Relaxed structures: NiWO4

The amount of H in NiWO4 was varied, by putting it in place of one O atom (next to 1 Ni and 2 W) in cells of 24 and 12 atoms. In each cell the atoms and the lattice relaxed.

NiWO4 (P2/c), spin-polarized, not the ground state, relaxed in r2SCANh:
{"group": "P2/c", "cell": {"a": 4.589, "b": 5.656, "c": 4.892, "beta": 90.15}, "sites": [["Ni", "2e", 0, 0.1581, 0.25], ["O", "4g", 0.2421, 0.1226, 0.9036], ["O", "4g", 0.2804, 0.3917, 0.4319], ["W", "2f", 0.5, 0.3194, 0.75]]}

H substituting for O (next to 1 Ni and 2 W) in NiWO4 (P2/c), 6.25% H, spin-polarized, not the ground state, relaxed in r2SCAN:
24
Lattice="4.5678 0.0112 -4.8872 -4.5879 -0.0114 -4.9101 -4.564 5.6601 -0.011" pbc="T T T"
W -2.319 1.81 -8.555
Ni -4.58 4.792 -8.593
O -1.119 0.688 -7.819
O -1.282 3.438 -7.699
O -3.325 2.21 -7.009
O -3.478 4.976 -6.909
Ni 0.065 0.926 -6.168
W -2.298 3.864 -6.133
O -5.666 5.014 -5.351
O -1.111 4.973 -5.359
O -5.908 2.209 -5.29
O -1.239 2.205 -5.286
O -3.298 3.442 -4.574
O 1.26 3.455 -4.564
O -3.502 0.716 -4.406
O 1.096 0.706 -4.433
W -2.232 1.821 -3.754
Ni -4.562 4.793 -3.651
O -1.114 0.694 -2.882
O -1.33 3.402 -2.767
H -3.368 2.107 -2.147
O -3.464 4.917 -1.969
Ni -0.021 0.878 -1.211
W -2.214 3.886 -1.17

H substituting for O (next to 1 Ni and 2 W) in NiWO4 (P2/c), 6.25% H, spin-polarized, not the ground state, relaxed in PBEsol:
24
Lattice="4.5267 0.0085 -4.8681 -4.5373 0.0019 -4.8821 -4.5281 5.6374 -0.0126" pbc="T T T"
Ni -4.539 4.802 -8.558
W -2.286 1.822 -8.521
O -1.078 0.7 -7.769
O -1.258 3.44 -7.677
O -3.298 2.205 -6.952
O -3.46 4.978 -6.885
Ni 0.066 0.905 -6.138
W -2.293 3.837 -6.115
O -5.837 2.196 -5.282
O -1.203 2.191 -5.265
O -1.096 4.945 -5.33
O -5.605 4.989 -5.309
O -3.28 3.433 -4.518
O 1.228 3.435 -4.536
O -3.462 0.725 -4.404
O 1.069 0.695 -4.426
W -2.196 1.844 -3.737
Ni -4.522 4.782 -3.639
O -1.114 0.713 -2.846
O -1.293 3.407 -2.782
H -3.334 2.125 -2.107
O -3.453 4.904 -1.977
Ni -0.008 0.85 -1.204
W -2.212 3.848 -1.175

H substituting for O (next to 1 Ni and 2 W) in NiWO4 (P2/c), 6.25% H, spin-polarized, not the ground state, relaxed in r2SCANh:
24
Lattice="4.5719 0.0264 -4.8939 -4.5928 -0.0373 -4.9175 -4.543 5.6231 -0.0052" pbc="T T T"
W -2.329 1.786 -8.561
Ni -4.561 4.737 -8.589
O -1.132 0.67 -7.828
O -1.266 3.41 -7.706
O -3.319 2.184 -7.04
O -3.45 4.92 -6.912
Ni 0.061 0.922 -6.175
W -2.244 3.84 -6.134
O -5.654 4.988 -5.376
O -1.086 4.952 -5.352
O -5.905 2.181 -5.282
O -1.244 2.187 -5.317
O -3.277 3.429 -4.613
O 1.29 3.455 -4.565
O 1.121 0.715 -4.451
O -3.534 0.694 -4.398
W -2.269 1.791 -3.761
Ni -4.548 4.776 -3.656
O -1.077 0.67 -2.89
O -1.329 3.374 -2.747
H -3.348 2.042 -2.094
O -3.44 4.868 -1.963
Ni -0.042 0.886 -1.224
W -2.183 3.867 -1.163

H substituting for O (next to 1 Ni and 2 W) in NiWO4 (P2/c), 12.5% H, spin-polarized, not the ground state, relaxed in r2SCAN:
12
Lattice="4.5701 0.0345 0.0328 -0.0318 0.003 -4.877 0.0404 5.6882 0.0005" pbc="T T T"
O 1.253 3.473 -4.542
O 1.049 0.757 -4.384
W 2.308 1.848 -3.692
Ni 0.023 4.842 -3.634
O 3.439 0.73 -2.826
O 3.265 3.439 -2.749
H 1.194 2.112 -2.102
O 1.125 4.953 -1.965
Ni 0.061 0.919 -1.255
W 2.372 3.932 -1.152
O 3.313 2.251 -0.396
O 3.5 5.063 -0.396

H substituting for O (next to 1 Ni and 2 W) in NiWO4 (P2/c), 12.5% H, spin-polarized, not the ground state, relaxed in PBEsol:
12
Lattice="4.5297 0.0237 0.0195 -0.0178 0.0231 -4.8292 0.0269 5.6738 -0.0229" pbc="T T T"
O 1.221 3.461 -4.496
O 1.049 0.765 -4.36
W 2.313 1.871 -3.67
Ni 0.019 4.839 -3.626
O 3.425 0.753 -2.797
O 3.26 3.453 -2.772
H 1.199 2.166 -2.079
O 1.092 4.968 -1.977
Ni 0.065 0.898 -1.234
W 2.314 3.895 -1.179
O 3.289 2.22 -0.419
O 3.458 5.011 -0.407

H substituting for O (next to 1 Ni and 2 W) in NiWO4 (P2/c), 12.5% H, spin-polarized, not the ground state, relaxed in r2SCANh:
12
Lattice="4.5764 0.0634 0.0153 -0.0128 0.0015 -4.9201 0.0767 5.6569 0.0019" pbc="T T T"
O 1.321 3.49 -4.619
O 1.062 0.761 -4.416
W 2.299 1.858 -3.739
Ni 0.069 4.836 -3.667
O 3.482 0.726 -2.87
O 3.286 3.428 -2.759
H 1.249 2.082 -2.106
O 1.167 4.912 -1.981
Ni 0.023 0.904 -1.265
W 2.436 3.933 -1.17
O 3.323 2.259 -0.413
O 3.548 5.079 -0.426
